Crystal record: Pd7Au3 (C2/m)

The starting structure is a calculated one from the Alexandria database (agm003291216).

Method
VASP relaxed the cell in r2SCAN, with PBE PAW potentials (Pd, Au), a 450 eV cutoff, Gaussian smearing of 0.1 eV. That geometry also served for the hybrid HSE06 (VASP). A copy was also relaxed with PBEsol (VASP) and the machine-learned potential MACE-MPA-0.

Computing times, on virtual CPUs of a shared AMD EPYC server
Method | k-points | One run
r2SCAN (VASP) | 8×6×8 | not given
r2SCAN (GPAW) | 8×6×8 | 25 min on 8 CPUs
PBEsol (VASP) | 8×6×8 | not given
v2-sregTM (VASP) | 8×6×8 | not given
HSE06 (VASP) | 8×6×8 | not given
MACE-MPA-0 | n/a | under 1 s on 1 CPU
One run is the wall time to compute the 10-atom cell from scratch, at fixed geometry with those k-points, plus any analysis of its bands, orbitals and charges, which differs between methods. HSE06 (VASP) takes its exact exchange from every second k-point along each axis.

HSE06 tends to make a metal's bands too wide and its moments too large, so a GGA is often nearer to measurement. The density of states is a broadened average over interpolated bands, and can be 20% or more from the value at the Fermi level itself.

Structure
The crystal is monoclinic (C2/m). Its primitive cell in fractional coordinates:
a, b, c = 3.963, 5.62, 7.465 Å; α, β, γ = 100.68°, 105.39°, 90°
Pd 0 0 0
Pd 0.1996 0.5974 0.3992
Pd 0.8004 0.4026 0.6008
Pd 0.4006 0.2017 0.8013
Pd 0.5994 0.7983 0.1987
Pd 0.4006 0.7014 0.8013
Pd 0.5994 0.2986 0.1987
Au 0 0.5 0
Au 0.199 0.1016 0.398
Au 0.801 0.8984 0.602

Stability
At 0 K, MACE-MPA-0 finds no imaginary vibration in a supercell of 40 atoms.

Properties
Method | Formation energy (eV/atom) | Volume per atom (Å³) | Bulk modulus (GPa) | Density of states at E_F (states/eV per atom)
r2SCAN | −0.067 | 15.73 | n/a | 1.18
HSE06 | n/a | n/a | n/a | 0.58
PBEsol | −0.054 | 15.24 | n/a | 1.30
MACE-MPA-0 | −0.052 | 16.24 | 144 | n/a

It has no band gap in r2SCAN, and the states at the Fermi level are mainly Pd d. It has none in HSE06 either. The force field EAM disagrees on the bulk modulus, giving 181 GPa.